Relaxed structures: BaY2MnO5

In BaY2MnO5, every Mn atom was replaced by Fe, Co or Cu. Each began in the structure of BaY2MnO5, and the atoms and the lattice relaxed within its symmetry.

BaY2CuO5 (Immm), relaxed in PBE (CP2K):
{"group": "Immm", "cell": {"a": 3.713, "b": 5.845, "c": 11.78}, "sites": [["Ba", "2d", 0, 0.5, 0], ["Cu", "2b", 0, 0.5, 0.5], ["O", "2a", 0, 0, 0], ["O", "8l", 0, 0.2562, 0.3473], ["Y", "4i", 0, 0, 0.2033]]}
